Relaxed structures: Nb8Mn

One point defect at a time was put into Nb8Mn: Nb vacancy (14-fold site); N interstitial. The perfect cell has 27 atoms. Its lattice was held, and the atoms relaxed.

A neutral Nb vacancy (14-fold site) in Nb8Mn (I4/mmm), 27-atom cell, relaxed in r2SCAN:
{"group": "Fmm2", "cell": {"a": 9.717, "b": 13.809, "c": 13.809}, "sites": [["Mn", "4a", 0, 0, 0.6653], ["Mn", "8d", 0.1786, 0, 0.1705], ["Nb", "4a", 0, 0, 0.3289], ["Nb", "8c", 0, 0.1485, 0.1664], ["Nb", "8c", 0, 0.1672, 0.8263], ["Nb", "8c", 0, 0.1714, 0.5025], ["Nb", "8d", 0.1617, 0, 0.5106], ["Nb", "8d", 0.1634, 0, 0.8269], ["Nb", "16e", 0.1588, 0.1548, 0.9987], ["Nb", "16e", 0.1676, 0.161, 0.665], ["Nb", "16e", 0.1681, 0.165, 0.3344]]}

A neutral Nb vacancy (14-fold site) in Nb8Mn (I4/mmm), 27-atom cell, relaxed in PBEsol:
{"group": "Fmm2", "cell": {"a": 9.638, "b": 13.673, "c": 13.673}, "sites": [["Mn", "4a", 0, 0, 0.6654], ["Mn", "8d", 0.1784, 0, 0.1701], ["Nb", "4a", 0, 0, 0.3293], ["Nb", "8c", 0, 0.1499, 0.1659], ["Nb", "8c", 0, 0.1672, 0.827], ["Nb", "8c", 0, 0.1705, 0.5024], ["Nb", "8d", 0.1626, 0, 0.5091], ["Nb", "8d", 0.1631, 0, 0.8279], ["Nb", "16e", 0.1599, 0.156, 0.9993], ["Nb", "16e", 0.1675, 0.1617, 0.6651], ["Nb", "16e", 0.1679, 0.165, 0.334]]}

A neutral N interstitial in Nb8Mn (I4/mmm), 27-atom cell, relaxed in r2SCAN:
{"group": "Imm2", "cell": {"a": 9.717, "b": 9.765, "c": 9.765}, "sites": [["Mn", "2a", 0, 0, 0.2969], ["Mn", "4c", 0.1638, 0.5, 0.8261], ["N", "2a", 0, 0, 0.4814], ["Nb", "2a", 0, 0, 0.6903], ["Nb", "2a", 0, 0, 0.9976], ["Nb", "4c", 0.1655, 0.5, 0.1584], ["Nb", "4c", 0.1662, 0.5, 0.4975], ["Nb", "4d", 0, 0.3316, 0.326], ["Nb", "4d", 0, 0.341, 0.987], ["Nb", "4d", 0, 0.3421, 0.6697], ["Nb", "8e", 0.1635, 0.1564, 0.4873], ["Nb", "8e", 0.1689, 0.1611, 0.1662], ["Nb", "8e", 0.169, 0.1725, 0.831]]}

A neutral N interstitial in Nb8Mn (I4/mmm), 27-atom cell, relaxed in PBEsol:
{"group": "Imm2", "cell": {"a": 9.638, "b": 9.669, "c": 9.669}, "sites": [["Mn", "2a", 0, 0, 0.2958], ["Mn", "4c", 0.1629, 0.5, 0.8258], ["N", "2a", 0, 0, 0.4805], ["Nb", "2a", 0, 0, 0.69], ["Nb", "2a", 0, 0, 0.9978], ["Nb", "4c", 0.1658, 0.5, 0.1587], ["Nb", "4c", 0.1661, 0.5, 0.4976], ["Nb", "4d", 0, 0.3318, 0.3261], ["Nb", "4d", 0, 0.3402, 0.988], ["Nb", "4d", 0, 0.3409, 0.6688], ["Nb", "8e", 0.1635, 0.157, 0.488], ["Nb", "8e", 0.1689, 0.1618, 0.1658], ["Nb", "8e", 0.169, 0.1727, 0.8309]]}
